Relaxed structures: Au3Cu3Sn5Bi

The amount of Ag in Au3Cu3Sn5Bi was varied, by putting it in place of one Au atom (site 2 of 3) in cells of 36 and 24 atoms. In each cell the atoms and the lattice relaxed.

Ag substituting for Au (site 2 of 3) in Au3Cu3Sn5Bi (P3m1), 11.1% Ag, relaxed in r2SCAN (VASP):
{"group": "P31m", "cell": {"a": 7.443, "c": 15.97}, "sites": [["Ag", "1a", 0, 0, 0.6676], ["Au", "1a", 0, 0, 0.4915], ["Au", "1a", 0, 0, 0.844], ["Au", "2b", "1/3", "2/3", 0.4878], ["Au", "2b", "1/3", "2/3", 0.6675], ["Au", "2b", "1/3", "2/3", 0.8471], ["Bi", "3c", 0, 0.6672, 0.2436], ["Cu", "1a", 0, 0, 0.0092], ["Cu", "1a", 0, 0, 0.1626], ["Cu", "1a", 0, 0, 0.3254], ["Cu", "2b", "1/3", "2/3", 0.0102], ["Cu", "2b", "1/3", "2/3", 0.1629], ["Cu", "2b", "1/3", "2/3", 0.3237], ["Sn", "3c", 0, 0.3322, 0.4028], ["Sn", "3c", 0, 0.3333, 0.0838], ["Sn", "3c", 0, 0.336, 0.7577], ["Sn", "3c", 0, 0.6638, 0.5776], ["Sn", "3c", 0, 0.6676, 0.9348]]}

Ag substituting for Au (site 2 of 3) in Au3Cu3Sn5Bi (P3m1), 11.1% Ag, relaxed in PBEsol (VASP):
{"group": "P31m", "cell": {"a": 7.401, "c": 15.818}, "sites": [["Ag", "1a", 0, 0, 0.6675], ["Au", "1a", 0, 0, 0.4914], ["Au", "1a", 0, 0, 0.8438], ["Au", "2b", "1/3", "2/3", 0.4885], ["Au", "2b", "1/3", "2/3", 0.6674], ["Au", "2b", "1/3", "2/3", 0.8464], ["Bi", "3c", 0, 0.3329, 0.2436], ["Cu", "1a", 0, 0, 0.009], ["Cu", "1a", 0, 0, 0.163], ["Cu", "1a", 0, 0, 0.3252], ["Cu", "2b", "1/3", "2/3", 0.0099], ["Cu", "2b", "1/3", "2/3", 0.1633], ["Cu", "2b", "1/3", "2/3", 0.3242], ["Sn", "3c", 0, 0.3325, 0.9342], ["Sn", "3c", 0, 0.335, 0.578], ["Sn", "3c", 0, 0.6651, 0.7572], ["Sn", "3c", 0, 0.6668, 0.0846], ["Sn", "3c", 0, 0.6676, 0.4027]]}

Ag substituting for Au (site 2 of 3) in Au3Cu3Sn5Bi (P3m1), 16.7% Ag, relaxed in r2SCAN (VASP):
24
Lattice="2.1492 -3.7225 0 2.1492 3.7225 0 0 0 31.9401" pbc="T T T"
Cu 2.149 1.241 0.15
Sn 2.149 -1.241 1.351
Cu 2.149 1.241 2.594
Bi 0 0 3.883
Cu 2.149 1.241 5.178
Sn 2.149 -1.241 6.422
Au 2.149 1.241 7.817
Sn 0 0 9.159
Ag 2.149 1.241 10.658
Sn 2.149 -1.241 12.157
Au 2.149 1.241 13.501
Sn 0 0 14.924
Cu 2.149 1.241 16.134
Sn 2.149 -1.241 17.337
Cu 2.149 1.241 18.579
Bi 0 0 19.872
Cu 2.149 1.241 21.162
Sn 2.149 -1.241 22.391
Au 2.149 1.241 23.784
Sn 0 0 25.216
Au 2.149 1.241 26.629
Sn 2.149 -1.241 28.044
Au 2.149 1.241 29.477
Sn 0 0 30.893

Ag substituting for Au (site 2 of 3) in Au3Cu3Sn5Bi (P3m1), 16.7% Ag, relaxed in PBEsol (VASP):
24
Lattice="2.1357 -3.6992 0 2.1357 3.6992 0 0 0 31.6295" pbc="T T T"
Cu 2.136 1.233 0.149
Sn 2.136 -1.233 1.352
Cu 2.136 1.233 2.581
Bi 0 0 3.854
Cu 2.136 1.233 5.137
Sn 2.136 -1.233 6.364
Au 2.136 1.233 7.753
Sn 0 0 9.098
Ag 2.136 1.233 10.554
Sn 2.136 -1.233 12.009
Au 2.136 1.233 13.358
Sn 0 0 14.768
Cu 2.136 1.233 15.967
Sn 2.136 -1.233 17.169
Cu 2.136 1.233 18.398
Bi 0 0 19.673
Cu 2.136 1.233 20.953
Sn 2.136 -1.233 22.168
Au 2.136 1.233 23.554
Sn 0 0 24.965
Au 2.136 1.233 26.368
Sn 2.136 -1.233 27.772
Au 2.136 1.233 29.185
Sn 0 0 30.59
